Computed properties of RhAl7 (P4/mmm)

This crystal was derived from AgAl7 (P4/mmm) by replacing Ag by Rh.

The geometry is from r2SCAN (our DFT code, 500 eV cutoff) under symmetry constraints. Values from the hybrid HSE06 (our DFT code) follow a separate relaxation.

Computing times, on virtual CPUs of a shared AMD EPYC server
Method | k-points | One run
r2SCAN (our DFT code) | 10×10×5 | 30 s on 1 CPU
r2SCAN+SOC (our DFT code) | 10×10×5 | 41 s on 1 CPU
r2SCAN-L (VASP) | 10×10×5 | not given
HSE06 (our DFT code) | 8×8×4 | 60 s on 2 CPUs
PBEsol+DMFT (w2dynamics) | 10×10×6 | not given
One run is the wall time to compute the 8-atom cell from scratch, at fixed geometry with those k-points, plus any analysis of its bands, orbitals and charges, which differs between methods. DMFT's k-points and times are for primitive cells, which can have fewer atoms, and one run covers its bands and all the iterations of its loop.

The resistivity is only the part that phonons cause in a perfect, ordered crystal, by the Boltzmann equation with harmonic phonons and no thermal expansion. In tests, half of 74 compounds measured 1.1 to 2 times r2SCAN's value, or 1.2 to 2.1 times PBEsol's, in part from their defects. A quarter measured more, carbides often several times as much, and a few about a third less than was computed. The mean over directions is the inverse of the mean conductivity, and is near a polycrystal's value. HSE06 tends to make a metal's bands too wide and its moments too large, so a GGA is often nearer to measurement.

Method | Formation energy (eV/atom) | Volume per atom (Å³) | Resistivity from phonons at 300 K (mean over directions), in μΩ cm | Bulk modulus (GPa)
r2SCAN | −0.276 | 15.14 | 6.93 | n/a
HSE06 | −0.309 | 15.27 | n/a | 112

It has no band gap in r2SCAN, and the states at the Fermi level are mainly Al p and Al s. It has none in HSE06 either. The machine-learned potential PET-OMat-S disagrees on the bulk modulus, giving 70 GPa. Dynamical mean-field theory (PBEsol+DMFT in w2dynamics; U = 4.5 eV and J = 0.67 eV on Rh d) describes the paramagnet at 600 K. Such results depend on U and J. The paramagnet is a Fermi liquid. It has a mass enhancement of 1.0 and no large unscreened d moment.

At 0 K, r2SCAN finds no imaginary vibration in a supercell of 144 atoms, though the machine-learned potential PET-OMat-S finds it unstable, with imaginary vibration in a supercell of 32 atoms (down to 121i cm⁻¹).

data_RhAl7
_symmetry_space_group_name_H-M 'P4/mmm'
_symmetry_Int_Tables_number 123
_cell_length_a 3.922
_cell_length_b 3.922
_cell_length_c 7.873
_cell_angle_alpha 90
_cell_angle_beta 90
_cell_angle_gamma 90
loop_
_atom_site_label
_atom_site_fract_x
_atom_site_fract_y
_atom_site_fract_z
Al1 0 0 0.5
Al2 0.5 0.5 0
Al3 0.5 0.5 0.5
Al4 0 0.5 0.2379
Rh1 0 0 0